Relaxed structures: La3CoGaS7

One point defect at a time was put into La3CoGaS7: S vacancy (site 3 of 3); Cu interstitial. The perfect cell has 24 atoms. Its lattice was held, and the atoms relaxed.

La3CoGaS7 (P63), spin-polarized, relaxed in HSE06:
{"group": "P6_3", "cell": {"a": 10.133, "c": 6.162}, "sites": [["Co", "2a", 0, 0, 0.2098], ["Ga", "2b", "1/3", "2/3", 0.5866], ["La", "6c", 0.1454, 0.7707, 0.0084], ["S", "2b", "1/3", "2/3", 0.2223], ["S", "6c", 0.0909, 0.8622, 0.4425], ["S", "6c", 0.0975, 0.5198, 0.7345]]}

La3CoGaS7 (P63), spin-polarized, relaxed in PBEsol (doubtful):
{"group": "P6_3", "cell": {"a": 9.894, "c": 6.09}, "sites": [["Co", "2a", 0, 0, 0.3134], ["Ga", "2b", "1/3", "2/3", 0.4044], ["La", "6c", 0.1554, 0.3727, 0.9837], ["S", "2b", "1/3", "2/3", 0.7713], ["S", "6c", 0.0886, 0.5665, 0.2646], ["S", "6c", 0.0895, 0.2124, 0.5637]]}

La3CoGaS7 (P63), spin-polarized, relaxed in r2SCAN:
{"group": "P6_3", "cell": {"a": 10.138, "c": 6.163}, "sites": [["Co", "2a", 0, 0, 0.2816], ["Ga", "2b", "1/3", "2/3", 0.4136], ["La", "6c", 0.1472, 0.3745, 0.9918], ["S", "2b", "1/3", "2/3", 0.7773], ["S", "6c", 0.0915, 0.2275, 0.5572], ["S", "6c", 0.0967, 0.5755, 0.2685]]}

A neutral S vacancy (site 3 of 3) in La3CoGaS7 (P63), 24-atom cell, spin-polarized, relaxed in HSE06:
23
Lattice="0 0 6.1624 10.1333 0 0 -5.0666 8.7757 0" pbc="T T T"
La 2.376 6.731 0
S 1.643 1.208 0.326
S 8.325 0.797 0.376
S 5.369 6.734 0.405
S 0.295 7.918 1.647
S 5.163 2.999 1.72
S 1.604 4.556 1.656
Co -5.027 8.767 1.799
Ga -0.447 5.695 2.363
La 7.078 1.237 3.038
La 2.655 2.058 2.97
La 5.441 5.538 3.111
S -0.221 2.014 3.435
S -3.17 7.977 3.414
S 3.465 7.572 3.485
S 4.779 0.906 4.714
S 7.059 3.762 4.736
S 3.424 4.22 4.732
S -0.044 5.835 4.735
Co 0.03 0 4.889
Ga 5.102 2.966 5.633
La -0.344 3.307 6.105
La -1.914 7.542 6.105

A neutral S vacancy (site 3 of 3) in La3CoGaS7 (P63), 24-atom cell, spin-polarized, relaxed in PBEsol (doubtful):
23
Lattice="0 0 6.0897 9.8937 0 0 -4.9468 8.5682 0" pbc="T T T"
S 1.488 1.01 0.414
S 8.284 0.766 0.462
S 5.15 6.72 0.478
S 1.661 4.47 1.63
S 0.214 7.799 1.618
S 5.061 2.941 1.679
Co -4.916 8.561 1.918
Ga -0.431 5.539 2.275
La 2.638 1.913 2.878
La 6.954 1.27 2.983
La 5.226 5.419 3.046
S -0.167 1.851 3.341
S -3.196 7.795 3.333
S 3.45 7.496 3.403
S -0.014 5.699 4.615
S 4.701 0.809 4.679
S 6.938 3.771 4.714
S 3.239 4.099 4.685
Co 0.017 0.008 4.93
Ga 4.974 2.897 5.533
La -0.216 3.203 5.98
La -1.955 7.246 5.991
La 2.296 6.68 6.057

A neutral S vacancy (site 3 of 3) in La3CoGaS7 (P63), 24-atom cell, spin-polarized, relaxed in r2SCAN:
23
Lattice="0 0 6.163 10.1376 0 0 -5.0688 8.7795 0" pbc="T T T"
La 2.364 6.736 0.002
S 1.629 1.19 0.328
S 8.351 0.786 0.361
S 5.355 6.76 0.39
S 5.176 3.003 1.712
S 1.607 4.56 1.671
S 0.276 7.927 1.658
Co -5.037 8.764 1.808
Ga -0.451 5.696 2.362
La 7.098 1.243 3.039
La 2.673 2.045 2.964
La 5.427 5.55 3.107
S -0.207 1.995 3.434
S -3.194 7.985 3.412
S 3.471 7.588 3.475
S 4.801 0.9 4.727
S 7.065 3.787 4.749
S 3.416 4.211 4.744
S -0.04 5.835 4.723
Co 0.034 0.011 4.907
Ga 5.112 2.969 5.63
La -0.337 3.303 6.102
La -1.928 7.533 6.096

A neutral Cu interstitial in La3CoGaS7 (P63), 24-atom cell, spin-polarized, relaxed in HSE06:
25
Lattice="0 0 6.1624 10.1333 0 0 -5.0666 8.7757 0" pbc="T T T"
La -0.45 3.22 0.08
S 1.674 1.176 0.334
S 5.225 6.694 0.31
S 8.246 0.842 0.365
S 1.616 4.69 1.6
S 0.164 8.047 1.629
S 5.103 2.91 1.692
S -1.998 5.06 1.66
Co -5.04 8.731 1.76
Ga -0.118 5.998 2.492
La 2.813 1.683 2.943
La 5.385 5.505 2.991
La 7.181 1.347 3.051
S -0.074 2.119 3.524
S 3.432 7.639 3.473
S -3.236 7.868 3.476
Cu 1.226 4.075 3.823
S 4.895 0.75 4.732
S 6.962 3.745 4.718
S 3.381 4.116 4.671
S -0.006 5.819 4.774
Co 0.029 0.004 4.969
Ga 5.075 2.837 5.615
La 2.402 6.908 6.088
La -2.132 7.426 6.089

A neutral Cu interstitial in La3CoGaS7 (P63), 24-atom cell, spin-polarized, relaxed in PBEsol:
25
Lattice="0 0 6.0897 9.8937 0 0 -4.9468 8.5682 0" pbc="T T T"
La -0.282 3.153 0.076
S 4.998 6.573 0.324
S 8.119 0.876 0.383
S 1.656 1.072 0.355
S 1.71 4.664 1.576
S 0.04 7.934 1.622
S 4.976 2.833 1.68
S -1.987 4.807 1.668
Co 4.966 8.515 1.695
Ga -0.14 5.86 2.429
La 2.813 1.531 2.94
La 5.117 5.364 2.943
La 7.104 1.46 3.003
S -3.258 7.641 3.42
S 3.368 7.557 3.404
S -0.002 2.016 3.459
Cu 1.19 3.963 3.678
S 4.914 0.639 4.705
S 6.833 3.79 4.703
S 3.24 3.975 4.669
S -0.027 5.65 4.702
Co 0.011 0.005 5.035
Ga 4.999 2.748 5.543
La 2.234 6.888 5.954
La -2.167 7.109 5.985

A neutral Cu interstitial in La3CoGaS7 (P63), 24-atom cell, spin-polarized, relaxed in r2SCAN:
25
Lattice="0 0 6.163 10.1376 0 0 -5.0688 8.7795 0" pbc="T T T"
La -0.397 3.231 0.079
S 5.202 6.685 0.317
S 8.276 0.855 0.382
S 1.674 1.142 0.362
S 1.657 4.725 1.609
S 0.133 8.057 1.635
Co 5.085 8.698 1.629
S 5.098 2.91 1.696
S -1.993 5.033 1.671
Ga -0.117 5.999 2.476
La 2.826 1.653 2.967
La 5.351 5.502 3.002
La 7.212 1.39 3.06
S 3.455 7.685 3.446
S -0.052 2.136 3.518
S -3.279 7.868 3.459
Cu 1.222 4.069 3.792
S 6.956 3.78 4.748
S 3.35 4.106 4.692
S 4.93 0.747 4.756
S -0.001 5.811 4.755
Co -5.045 8.777 5.066
Ga 5.073 2.845 5.623
La 2.375 6.943 6.058
La -2.145 7.385 6.066
